Relaxed structures: TaMo3Se7Te

One point defect at a time was put into TaMo3Se7Te: Mo vacancy (site 1 of 3); Se-on-Mo antisite (site 2 of 3); Te-on-Mo antisite (site 2 of 3). The perfect cell has 36 atoms. Its lattice was held, and the atoms relaxed.

A neutral Mo vacancy (site 1 of 3) in TaMo3Se7Te (P3m1), 36-atom cell, relaxed in r2SCAN+rVV10:
{"group": "P31m", "cell": {"a": 5.842, "c": 26.271}, "sites": [["Mo", "1a", 0, 0, 0.6277], ["Mo", "2b", "1/3", "2/3", 0.1104], ["Mo", "2b", "1/3", "2/3", 0.6277], ["Mo", "3c", 0, 0.6661, 0.8745], ["Se", "1a", 0, 0, 0.3156], ["Se", "1a", 0, 0, 0.4439], ["Se", "1a", 0, 0, 0.8123], ["Se", "1a", 0, 0, 0.9364], ["Se", "2b", "1/3", "2/3", 0.3157], ["Se", "2b", "1/3", "2/3", 0.4442], ["Se", "2b", "1/3", "2/3", 0.8122], ["Se", "2b", "1/3", "2/3", 0.9368], ["Se", "3c", 0, 0.6667, 0.69], ["Se", "3c", 0, 0.6667, 0.5655], ["Se", "3c", 0, 0.6704, 0.055], ["Ta", "3c", 0, 0.6662, 0.3799], ["Te", "3c", 0, 0.671, 0.1862]]}

A neutral Mo vacancy (site 1 of 3) in TaMo3Se7Te (P3m1), 36-atom cell, relaxed in rVV10:
{"group": "P31m", "cell": {"a": 5.93, "c": 26.368}, "sites": [["Mo", "1a", 0, 0, 0.628], ["Mo", "2b", "1/3", "2/3", 0.1102], ["Mo", "2b", "1/3", "2/3", 0.6279], ["Mo", "3c", 0, 0.666, 0.8739], ["Se", "1a", 0, 0, 0.3151], ["Se", "1a", 0, 0, 0.4452], ["Se", "1a", 0, 0, 0.8108], ["Se", "1a", 0, 0, 0.9366], ["Se", "2b", "1/3", "2/3", 0.3152], ["Se", "2b", "1/3", "2/3", 0.4455], ["Se", "2b", "1/3", "2/3", 0.8107], ["Se", "2b", "1/3", "2/3", 0.9371], ["Se", "3c", 0, 0.6667, 0.691], ["Se", "3c", 0, 0.6667, 0.5648], ["Se", "3c", 0, 0.6718, 0.0542], ["Ta", "3c", 0, 0.6661, 0.3803], ["Te", "3c", 0, 0.6701, 0.1873]]}

A neutral Se-on-Mo antisite (site 2 of 3) in TaMo3Se7Te (P3m1), 36-atom cell, relaxed in r2SCAN+rVV10:
36
Lattice="5.0596 2.9212 0 -5.0596 2.9212 0 0 0 26.271" pbc="T T T"
Se -1.703 2.925 1.468
Se 1.673 2.93 1.468
Se 5.043 2.928 1.465
Mo 1.67 0.98 3.081
Mo -0.016 3.902 3.081
Mo 3.357 3.901 3.082
Te -1.702 2.928 4.958
Te 1.671 2.927 4.958
Te 5.044 2.927 4.959
Se 1.669 0.981 8.282
Se -0.018 3.903 8.282
Se 3.355 3.903 8.282
Ta -1.705 2.929 9.97
Ta 1.668 2.929 9.97
Ta 5.041 2.929 9.97
Se 1.668 0.982 11.656
Se -0.018 3.903 11.656
Se 3.355 3.903 11.656
Se -1.713 2.934 14.851
Se 1.66 2.934 14.851
Se 5.033 2.934 14.851
Mo 1.66 0.986 16.487
Mo -0.026 3.908 16.487
Mo 3.347 3.907 16.488
Se -1.713 2.932 18.12
Se 1.661 2.935 18.12
Se 5.033 2.934 18.124
Se 1.773 1.157 21.261
Se -0.118 3.725 21.261
Se 3.249 3.964 21.267
Mo -1.779 2.886 22.955
Mo 1.669 3.015 22.955
Se 0.596 5.495 22.951
Se 1.771 1.156 24.646
Se -0.118 3.727 24.646
Se 3.255 3.96 24.63

A neutral Se-on-Mo antisite (site 2 of 3) in TaMo3Se7Te (P3m1), 36-atom cell, relaxed in rVV10:
36
Lattice="5.1359 2.9652 0 -5.1359 2.9652 0 0 0 26.3679" pbc="T T T"
Se -1.727 2.967 1.449
Se 1.701 2.974 1.449
Se 5.12 2.972 1.444
Mo 1.697 0.993 3.089
Mo -0.014 3.96 3.089
Mo 3.41 3.959 3.091
Te -1.726 2.971 5
Te 1.697 2.97 5
Te 5.123 2.97 5
Se 1.694 0.996 8.297
Se -0.018 3.961 8.297
Se 3.406 3.961 8.297
Ta -1.73 2.973 10.015
Ta 1.694 2.973 10.015
Ta 5.118 2.973 10.015
Se 1.694 0.996 11.731
Se -0.018 3.961 11.731
Se 3.406 3.961 11.731
Se -1.737 2.977 14.883
Se 1.687 2.977 14.883
Se 5.111 2.977 14.882
Mo 1.686 0.999 16.548
Mo -0.025 3.967 16.548
Mo 3.399 3.965 16.548
Se -1.738 2.974 18.208
Se 1.689 2.979 18.208
Se 5.11 2.978 18.214
Se 1.803 1.186 21.302
Se -0.128 3.772 21.302
Se 3.293 4.026 21.312
Mo -1.813 2.928 23.033
Mo 1.691 3.067 23.033
Se 0.6 5.581 23.029
Se 3.298 4.024 24.744
Se 1.801 1.185 24.762
Se -0.128 3.775 24.762

A neutral Te-on-Mo antisite (site 2 of 3) in TaMo3Se7Te (P3m1), 36-atom cell, relaxed in r2SCAN+rVV10:
36
Lattice="5.0596 2.9212 0 -5.0596 2.9212 0 0 0 26.271" pbc="T T T"
Se -1.695 2.919 1.484
Se 1.682 2.925 1.484
Se 5.053 2.922 1.474
Mo 1.678 0.974 3.094
Mo -0.007 3.897 3.094
Mo 3.368 3.895 3.096
Te -1.693 2.922 4.971
Te 1.68 2.922 4.971
Te 5.054 2.922 4.973
Se 1.678 0.976 8.272
Se -0.009 3.897 8.272
Se 3.364 3.897 8.272
Ta -1.695 2.923 9.959
Ta 1.678 2.923 9.959
Ta 5.051 2.923 9.959
Se 1.678 0.976 11.644
Se -0.009 3.897 11.644
Se 3.364 3.897 11.644
Se -1.701 2.927 14.816
Se 1.672 2.927 14.816
Se 5.046 2.926 14.816
Mo 1.671 0.979 16.452
Mo -0.015 3.902 16.452
Mo 3.36 3.9 16.452
Se -1.702 2.925 18.082
Se 1.673 2.929 18.082
Se 5.045 2.927 18.091
Se 1.847 1.169 21.208
Se -0.092 3.654 21.208
Se 3.225 3.978 21.26
Mo -1.764 2.898 22.947
Mo 1.665 2.995 22.947
Te 0.344 5.641 22.942
Se 3.227 3.976 24.626
Se 1.844 1.168 24.682
Se -0.092 3.657 24.682

A neutral Te-on-Mo antisite (site 2 of 3) in TaMo3Se7Te (P3m1), 36-atom cell, relaxed in rVV10:
36
Lattice="5.1359 2.9652 0 -5.1359 2.9652 0 0 0 26.3679" pbc="T T T"
Se -1.719 2.962 1.466
Se 1.709 2.969 1.466
Se 5.13 2.966 1.452
Mo 1.704 0.988 3.103
Mo -0.006 3.956 3.103
Mo 3.42 3.953 3.105
Te -1.718 2.966 5.013
Te 1.706 2.966 5.013
Te 5.131 2.965 5.015
Se 1.702 0.992 8.287
Se -0.011 3.957 8.287
Se 3.413 3.957 8.287
Ta -1.722 2.968 10.004
Ta 1.701 2.968 10.004
Ta 5.125 2.968 10.004
Se 1.701 0.992 11.719
Se -0.011 3.957 11.719
Se 3.413 3.957 11.719
Se -1.726 2.97 14.849
Se 1.698 2.97 14.849
Se 5.123 2.97 14.848
Mo 1.696 0.992 16.514
Mo -0.014 3.961 16.514
Mo 3.412 3.957 16.513
Se -1.727 2.967 18.17
Se 1.7 2.973 18.17
Se 5.122 2.97 18.184
Se 1.886 1.194 21.246
Se -0.094 3.695 21.246
Se 3.26 4.045 21.298
Mo -1.792 2.943 23.025
Mo 1.688 3.041 23.025
Te 0.356 5.722 23.018
Se 3.262 4.044 24.744
Se 1.883 1.193 24.799
Se -0.095 3.699 24.799
